Gd3Pd2Rh4In3 (Imm2)

Gd3Pd2Rh4In3 was modelled from GdPd2In (Fm-3m) by replacing 66.7% of the Pd by Rh in an ordered pattern.

Method
Our DFT code relaxed the cell in PBEsol, with our DFT code's soft PAW datasets, plane waves to 420 eV, Gaussian smearing of 0.1 eV. A copy was also relaxed with the hybrid HSE06 (our DFT code).

Computing times, on virtual CPUs of a shared AMD EPYC server
Method | k-points | One run
PBEsol (our DFT code) | 6×6×6 | 2.3 min on 2 CPUs
r2SCAN (our DFT code) | 6×6×6 | 2.4 min on 2 CPUs
MVS (VASP) | 6×6×6 | not given
HSE06 (our DFT code) | 6×6×6 | 3.7 min on 16 CPUs
HISS (our DFT code) | 6×6×6 | 3.4 min on 16 CPUs
One run is the wall time to compute the 12-atom cell from scratch, at fixed geometry with those k-points, plus any analysis of its bands, orbitals and charges, which differs between methods.

PBEsol: Without U the 4f levels lie too near the Fermi level. HSE06: An open 4f shell can settle in one of several states, which need not be the lowest. HSE06 tends to make a metal's bands too wide and its moments too large, so a GGA is often nearer to measurement. The density of states is a broadened average over interpolated bands, and can be 20% or more from the value at the Fermi level itself. Bulk Gd3Pd2Rh4In3 was computed with parallel spins. At its relaxed geometry under PBEsol, the lower of two antiparallel starts ends within 15 meV per magnetic atom, so the true order is left open.

Structure
The crystal is orthorhombic (Imm2). Its primitive cell in POSCAR format:
Gd3Pd2Rh4In3
1.0
0 4.7545 0
0 0 6.4451
7.1393 -2.3772 -3.2225
Rh Pd In Gd
4 2 3 3
Direct
0.8333 0.0831 0.6667
0.1671 0.4175 0.3342
0.4996 0.75 0.9992
0.8333 0.5825 0.6667
0.5017 0.2522 0.0033
0.165 0.9155 0.33
0.6677 0.1681 0.3354
0.999 0.4994 0.9979
0.3333 0.8321 0.6667
0.9979 0.9964 0.9958
0.3333 0.3359 0.6667
0.6688 0.6673 0.3375

Stability
At 0 K, PBEsol finds almost no stiffness against one strain, though r2SCAN in our DFT code finds no imaginary vibration at the zone centre.

Properties
Formation energy (eV/atom): PBEsol gives −0.700, HSE06 gives −0.861
Spin moment per atom (μB): PBEsol gives 1.79, HSE06 gives 1.79
Volume per atom (Å³): PBEsol gives 18.23, HSE06 gives 18.78
Density of states within 0.4 eV of E_F (states/eV per atom): PBEsol gives 0.57, HSE06 gives 0.45

It has no band gap in PBEsol, and the states at the Fermi level are mainly Rh d, In p and Gd d. It has none in HSE06 or HISS either.